Monoclinic RhNbSe2Te2 from first principles

The starting structure is that of PtTe2 (P-3m1), with half of the Te replaced by Se and Pt replaced by equal parts of Rh and Nb in one ordered arrangement.

VASP relaxed the cell in r2SCAN+D3(BJ), with PBE PAW potentials (Se, Nb_sv, Rh_pv, Te), a 450 eV cutoff, Gaussian smearing of 0.1 eV. That geometry also served for the hybrid HSE06+D3(BJ) (VASP). A copy was also relaxed with rev-vdW-DF2 (VASP).

Computing times, on virtual CPUs of a shared AMD EPYC server
Method | k-points | One run
r2SCAN+D3(BJ) (VASP) | 6×11×6 | not given
r2SCAN+D3(BJ) (GPAW) | 6×11×6 | 2.4 min on 8 CPUs
rev-vdW-DF2 (VASP) | 6×11×6 | not given
r2SCAN+rVV10 (VASP) | 6×11×6 | not given
MVS (VASP) | 6×11×6 | not given
HSE06+D3(BJ) (VASP) | 6×10×6 | not given
One run is the wall time to compute the 6-atom cell from scratch, at fixed geometry with those k-points, plus any analysis of its bands, orbitals and charges, which differs between methods. HSE06+D3(BJ) (VASP) takes its exact exchange from every second k-point along each axis.

HSE06+D3(BJ) tends to make a metal's bands too wide and its moments too large, so a GGA is often nearer to measurement. The density of states is a broadened average over interpolated bands, and can be 20% or more from the value at the Fermi level itself.

data_RhNbSe2Te2
_symmetry_space_group_name_H-M 'Pm'
_symmetry_Int_Tables_number 6
_cell_length_a 6.142
_cell_length_b 3.671
_cell_length_c 6.38
_cell_angle_alpha 90
_cell_angle_beta 91.28
_cell_angle_gamma 90
loop_
_atom_site_label
_atom_site_fract_x
_atom_site_fract_y
_atom_site_fract_z
Se1 0.6508 0 0.8029
Se2 0.1567 0.5 0.7152
Nb1 0.0565 0 0.9717
Rh1 0.4582 0.5 0.9991
Te1 0.8284 0.5 0.2306
Te2 0.3494 0 0.2805

Property | r2SCAN+D3(BJ) | HSE06+D3(BJ) | rev-vdW-DF2
Formation energy (eV/atom) | −0.621 | n/a | −0.534
Volume per atom (Å³) | 23.97 | n/a | 23.75
Density of states at E_F (states/eV per atom) | 0.14 | 0.08 | 0.21

It has no band gap in r2SCAN+D3(BJ), and the states at the Fermi level are mainly Nb d, Te p and Se p. It has none in HSE06+D3(BJ) either.